Computed properties of HfZr2TiSi3Ge (Pm)

HfZr2TiSi3Ge was built from HfTi3Si3Ge (Pm; itself made from TiSi by substitution) by replacing 66.7% of the Ti by Zr in an ordered pattern.

Method
r2SCAN: meta-GGA DFT, gave the structure
PET-OMAD-S: machine-learned potential, relaxed for itself

Computing times, on virtual CPUs of a shared Intel Xeon (Granite Rapids) server
Method | k-points | One run
r2SCAN | 8×11×6 | 3 min on 4 CPUs
PET-OMAD-S | n/a | under 1 s on 1 CPU
One run is the wall time to compute the 8-atom cell from scratch, at fixed geometry with those k-points, plus any analysis of its bands, orbitals and charges, which differs between methods.

The density of states is a broadened average over interpolated bands, and can be 20% or more from the value at the Fermi level itself.

Structure
The crystal is monoclinic, Pm (No. 6), with a = 5.246 Å, b = 3.775 Å, c = 6.903 Å, β = 90.5°. Its sites are Si 1a (0.337, 0, 0.302), 1a (0.545, 0, 0.787), 1b (0.066, 1/2, 0.211); Zr 1a (0.825, 0, 0.421), 1a (0.072, 0, 0.931); Ti 1b (0.329, 1/2, 0.569); Ge 1b (0.846, 1/2, 0.703); Hf 1b (0.573, 1/2, 0.076).

Properties
Property | r2SCAN | PET-OMAD-S
Formation energy (eV/atom) | −0.850 | −0.897
Volume per atom (Å³) | 17.08 | 16.76
Bulk modulus (GPa) | n/a | 136
Density of states within 0.4 eV of E_F (states/eV per atom) | 0.31 | n/a

It has no band gap in r2SCAN, and the states at the Fermi level are mainly Zr d and Ti d.

Stability
At 0 K, PET-OMAD-S finds no imaginary vibration in a supercell of 64 atoms. Its r2SCAN energy of mixing from HfTi3Si3Ge and HfZr3Si3Ge in the Pm structure is +18 meV/atom.